Relaxed structures: Fe4CoAl

The outermost plane of Al on both faces of a (110) film of Fe4CoAl was replaced by Ga, In or Sn. The film has 24 atoms in its cell. They relaxed, at the in-plane lattice that an earlier step gave it.

A (110) film of Fe4CoAl, about 8 Å thick, spin-polarized, relaxed in PBEsol:
24
Lattice="8.4111 0 0 0 3.9727 0 0 0 18.9588" pbc="T T F"
Al 4.206 0 6.202
Fe 1.356 0 6.449
Fe 7.055 0 6.449
Co 0 1.986 6.63
Fe 2.739 1.986 6.556
Fe 5.672 1.986 6.556
Fe 2.746 0 8.355
Fe 5.665 0 8.355
Co 0 0 8.464
Fe 1.409 1.986 8.518
Al 4.206 1.986 8.545
Fe 7.002 1.986 8.518
Fe 1.409 0 10.44
Al 4.206 0 10.413
Fe 7.002 0 10.44
Co 0 1.986 10.494
Fe 2.746 1.986 10.603
Fe 5.665 1.986 10.603
Co 0 0 12.328
Fe 2.739 0 12.403
Fe 5.672 0 12.403
Fe 1.356 1.986 12.51
Fe 7.055 1.986 12.51
Al 4.206 1.986 12.757

A (110) film of Fe4CoAl, about 8 Å thick, spin-polarized, relaxed in r2SCAN:
24
Lattice="8.4111 0 0 0 3.9727 0 0 0 18.9588" pbc="T T F"
Al 4.206 0 5.996
Fe 1.342 0 6.352
Fe 7.07 0 6.352
Fe 2.772 1.986 6.451
Fe 5.639 1.986 6.451
Co 0 1.986 6.576
Fe 2.764 0 8.274
Fe 5.648 0 8.274
Co 0 0 8.442
Fe 1.399 1.986 8.492
Fe 7.012 1.986 8.492
Al 4.206 1.986 8.566
Al 4.206 0 10.393
Fe 1.399 0 10.467
Fe 7.012 0 10.467
Co 0 1.986 10.516
Fe 2.764 1.986 10.685
Fe 5.648 1.986 10.685
Co 0 0 12.383
Fe 2.772 0 12.508
Fe 5.639 0 12.508
Fe 1.342 1.986 12.606
Fe 7.07 1.986 12.606
Al 4.206 1.986 12.963

A (110) film of Fe4CoAl, about 8 Å thick, with Ga for the outermost Al, spin-polarized, relaxed in PBEsol:
24
Lattice="8.4111 0 0 0 3.9727 0 0 0 19.5574" pbc="T T F"
Ga 4.206 0 6.44
Fe 1.357 0 6.735
Fe 7.054 0 6.735
Co 0 1.986 6.93
Fe 2.777 1.986 6.861
Fe 5.634 1.986 6.861
Fe 2.746 0 8.631
Fe 5.665 0 8.631
Co 0 0 8.761
Fe 1.41 1.986 8.816
Fe 7.001 1.986 8.816
Al 4.206 1.986 8.875
Fe 1.41 0 10.741
Al 4.206 0 10.682
Fe 7.001 0 10.741
Co 0 1.986 10.796
Fe 2.746 1.986 10.926
Fe 5.665 1.986 10.926
Co 0 0 12.628
Fe 2.777 0 12.696
Fe 5.634 0 12.696
Fe 1.357 1.986 12.823
Fe 7.054 1.986 12.823
Ga 4.206 1.986 13.118

A (110) film of Fe4CoAl, about 8 Å thick, with Ga for the outermost Al, spin-polarized, relaxed in r2SCAN:
24
Lattice="8.4111 0 0 0 3.9727 0 0 0 19.5574" pbc="T T F"
Ga 4.206 0 6.248
Fe 1.341 0 6.645
Fe 7.07 0 6.645
Fe 2.797 1.986 6.75
Fe 5.615 1.986 6.75
Co 0 1.986 6.867
Fe 2.764 0 8.562
Fe 5.647 0 8.562
Co 0 0 8.74
Fe 1.401 1.986 8.788
Fe 7.01 1.986 8.788
Al 4.206 1.986 8.886
Al 4.206 0 10.672
Fe 1.401 0 10.769
Fe 7.01 0 10.769
Co 0 1.986 10.817
Fe 2.764 1.986 10.995
Fe 5.647 1.986 10.995
Co 0 0 12.69
Fe 2.797 0 12.807
Fe 5.615 0 12.807
Fe 1.341 1.986 12.912
Fe 7.07 1.986 12.912
Ga 4.206 1.986 13.309

A (110) film of Fe4CoAl, about 8 Å thick, with In for the outermost Al, spin-polarized, relaxed in PBEsol:
24
Lattice="8.4111 0 0 0 3.9727 0 0 0 19.5574" pbc="T T F"
In 4.206 0 6.087
Fe 1.317 0 6.704
Fe 7.094 0 6.704
Co 0 1.986 6.946
Fe 2.665 1.986 6.894
Fe 5.746 1.986 6.894
Fe 2.75 0 8.589
Fe 5.662 0 8.589
Co 0 0 8.751
Fe 1.405 1.986 8.845
Fe 7.007 1.986 8.845
Al 4.206 1.986 8.865
Fe 1.405 0 10.712
Al 4.206 0 10.692
Fe 7.007 0 10.712
Co 0 1.986 10.806
Fe 2.75 1.986 10.968
Fe 5.662 1.986 10.968
Co 0 0 12.612
Fe 2.665 0 12.663
Fe 5.746 0 12.663
Fe 1.317 1.986 12.854
Fe 7.094 1.986 12.854
In 4.206 1.986 13.47

A (110) film of Fe4CoAl, about 8 Å thick, with In for the outermost Al, spin-polarized, relaxed in r2SCAN:
24
Lattice="8.4111 0 0 0 3.9727 0 0 0 19.5574" pbc="T T F"
In 4.206 0 5.821
Fe 1.312 0 6.628
Fe 7.1 0 6.628
Fe 2.732 1.986 6.769
Fe 5.679 1.986 6.769
Co 0 1.986 6.886
Fe 2.771 0 8.533
Fe 5.64 0 8.533
Co 0 0 8.741
Fe 1.401 1.986 8.802
Fe 7.01 1.986 8.802
Al 4.206 1.986 8.879
Al 4.206 0 10.679
Fe 1.401 0 10.755
Fe 7.01 0 10.755
Co 0 1.986 10.816
Fe 2.771 1.986 11.024
Fe 5.64 1.986 11.024
Co 0 0 12.671
Fe 2.732 0 12.788
Fe 5.679 0 12.788
Fe 1.312 1.986 12.929
Fe 7.1 1.986 12.929
In 4.206 1.986 13.737

A (110) film of Fe4CoAl, about 8 Å thick, with Sn for the outermost Al, spin-polarized, relaxed in PBEsol:
24
Lattice="8.4111 0 0 0 3.9727 0 0 0 19.5574" pbc="T T F"
Sn 4.206 0 6.185
Fe 1.318 0 6.73
Fe 7.093 0 6.73
Co 0 1.986 6.933
Fe 2.665 1.986 6.864
Fe 5.746 1.986 6.864
Fe 2.757 0 8.619
Fe 5.654 0 8.619
Co 0 0 8.765
Fe 1.409 1.986 8.831
Fe 7.002 1.986 8.831
Al 4.206 1.986 8.851
Fe 1.409 0 10.726
Al 4.206 0 10.706
Fe 7.002 0 10.726
Co 0 1.986 10.792
Fe 2.757 1.986 10.938
Fe 5.654 1.986 10.938
Co 0 0 12.625
Fe 2.665 0 12.693
Fe 5.746 0 12.693
Fe 1.318 1.986 12.828
Fe 7.093 1.986 12.828
Sn 4.206 1.986 13.373

A (110) film of Fe4CoAl, about 8 Å thick, with Sn for the outermost Al, spin-polarized, relaxed in r2SCAN:
24
Lattice="8.4111 0 0 0 3.9727 0 0 0 19.5574" pbc="T T F"
Sn 4.206 0 5.896
Fe 1.316 0 6.629
Fe 7.095 0 6.629
Fe 2.738 1.986 6.776
Fe 5.673 1.986 6.776
Co 0 1.986 6.881
Fe 2.776 0 8.53
Fe 5.635 0 8.53
Co 0 0 8.742
Fe 1.401 1.986 8.806
Fe 7.01 1.986 8.806
Al 4.206 1.986 8.885
Al 4.206 0 10.672
Fe 1.401 0 10.752
Fe 7.01 0 10.752
Co 0 1.986 10.815
Fe 2.776 1.986 11.028
Fe 5.635 1.986 11.028
Co 0 0 12.676
Fe 2.738 0 12.781
Fe 5.673 0 12.781
Fe 1.316 1.986 12.928
Fe 7.095 1.986 12.928
Sn 4.206 1.986 13.662
